BaLaFeSbO6 (Cm)

BaLaFeSbO6 was built from BaLaFeBiO6 (Cm) by replacing Bi by Sb.

Method
Structure relaxed by r2SCAN in the program VASP. Also run on that structure: the hybrid HSE06 (VASP). Relaxed separately: PBEsol (VASP).

Computing times, on virtual CPUs of a shared Intel Xeon server
Method | k-points | One run
r2SCAN (VASP) | 7×7×6 | not given
PBEsol (VASP) | 7×7×6 | not given
HSE06 (VASP) | 4×4×4 | not given
PBEsol+DMFT (w2dynamics) | 8×8×8 | 13 min on 8 CPUs
One run is the wall time to compute the 10-atom cell from scratch, at fixed geometry with those k-points, plus any analysis of its bands, orbitals and charges, which differs between methods. DMFT's k-points and times are for primitive cells, which can have fewer atoms, and one run covers its bands and all the iterations of its loop.

Spin-orbit coupling is left out of the properties listed below, though the crystal holds Sb. The spins were started parallel, and another order may lie lower.

Properties
Property | r2SCAN | HSE06 | PBEsol
Band gap (eV) | 0.57 | 2.22 | 0.00
Formation energy (eV/atom) | −2.521 | n/a | −2.284
Spin moment per atom (μB) | 0.40 | 0.40 | 0.40
Volume per atom (Å³) | 13.39 | n/a | 13.20
Harmonic-mean electron mass (m_e) | 0.468 | n/a | n/a

In r2SCAN the valence edge is mainly Fe d. VdW-DF2 in the program VASP has no result, as its relaxation didn't settle in 14 steps. Dynamical mean-field theory (PBEsol+DMFT in w2dynamics; U = 7.2 eV and J = 0.82 eV on Fe d; a static U of 8 eV on O p and 2 eV on Sb p; no 4f states) describes the paramagnet at 600 K. Such results depend on U and J, and a gap is typically 0.6 eV off. The paramagnet is an insulator, whose states are 93% Fe d just below the gap and 21% just above. It has a gap of about 1.5 eV and unscreened d moments of up to 3.8 μB.

Stability
At 0 K, the machine-learned potential SevenNet-0 finds it unstable, with imaginary vibration at the zone centre (down to 75i cm⁻¹).

Structure
The crystal is monoclinic (Cm). Its primitive cell in POSCAR format:
BaLaFeSbO6
1.0
4.9873 -2.8785 0.0301
4.9873 2.8785 0.0301
-3.3061 0 4.644
O Fe Ba La Sb
6 1 1 1 1
Direct
0.4861 0.4861 0.894
0.0089 0.0089 0.554
0.9528 0.4697 0.48
0.4697 0.9528 0.48
0.0594 0.5186 0.0448
0.5186 0.0594 0.0448
0.7482 0.7482 0.2389
0.9967 0.9967 0.994
0.501 0.501 0.4818
0.2481 0.2481 0.7443

La has 5 O at 2.44 to 2.52 Å; Fe has 6 O at 2.08 to 2.19 Å; Sb has 6 O at 1.97 to 2.01 Å.